Relaxed structures: Hf2Zr2C3N

A uniaxial stress strained Hf2Zr2C3N along [0001]. Positive strain is tensile. The atoms and the rest of the lattice relaxed, so that the only stress is the imposed one.

Hf2Zr2C3N (R3m), relaxed in PBE (VASP):
{"group": "R3m", "cell": {"a": 3.293, "c": 32.215}, "sites": [["C", "3a", 0, 0, 0.2516], ["C", "3a", 0, 0, 0.4987], ["C", "3a", 0, 0, 0.7482], ["Hf", "3a", 0, 0, 0.1252], ["Hf", "3a", 0, 0, 0.3763], ["N", "3a", 0, 0, 0.0014], ["Zr", "3a", 0, 0, 0.6243], ["Zr", "3a", 0, 0, 0.8743]]}

Hf2Zr2C3N (R3m), -0.75% uniaxial strain along [0001], relaxed in PBE (VASP):
{"group": "R3m", "cell": {"a": 3.299, "c": 31.972}, "sites": [["C", "3a", 0, 0, 0.2516], ["C", "3a", 0, 0, 0.4987], ["C", "3a", 0, 0, 0.7482], ["Hf", "3a", 0, 0, 0.1251], ["Hf", "3a", 0, 0, 0.3763], ["N", "3a", 0, 0, 0.0013], ["Zr", "3a", 0, 0, 0.6243], ["Zr", "3a", 0, 0, 0.8743]]}

Hf2Zr2C3N (R3m), +0.75% uniaxial strain along [0001], relaxed in PBE (VASP):
{"group": "R3m", "cell": {"a": 3.289, "c": 32.455}, "sites": [["C", "3a", 0, 0, 0.2517], ["C", "3a", 0, 0, 0.5013], ["C", "3a", 0, 0, 0.7484], ["Hf", "3a", 0, 0, 0.6236], ["Hf", "3a", 0, 0, 0.8748], ["N", "3a", 0, 0, 0.9986], ["Zr", "3a", 0, 0, 0.1257], ["Zr", "3a", 0, 0, 0.3758]]}

Hf2Zr2C3N (R3m), +1.5% uniaxial strain along [0001], relaxed in PBE (VASP):
{"group": "R3m", "cell": {"a": 3.284, "c": 32.697}, "sites": [["C", "3a", 0, 0, 0.2516], ["C", "3a", 0, 0, 0.4987], ["C", "3a", 0, 0, 0.7483], ["Hf", "3a", 0, 0, 0.1252], ["Hf", "3a", 0, 0, 0.3764], ["N", "3a", 0, 0, 0.0014], ["Zr", "3a", 0, 0, 0.6242], ["Zr", "3a", 0, 0, 0.8743]]}

Hf2Zr2C3N (R3m), +1.5% uniaxial strain along [0001], other dimensions held, relaxed in PBE (VASP):
{"group": "R3m", "cell": {"a": 3.294, "c": 32.697}, "sites": [["C", "3a", 0, 0, 0.2516], ["C", "3a", 0, 0, 0.4987], ["C", "3a", 0, 0, 0.7483], ["Hf", "3a", 0, 0, 0.1252], ["Hf", "3a", 0, 0, 0.3764], ["N", "3a", 0, 0, 0.0014], ["Zr", "3a", 0, 0, 0.6242], ["Zr", "3a", 0, 0, 0.8743]]}
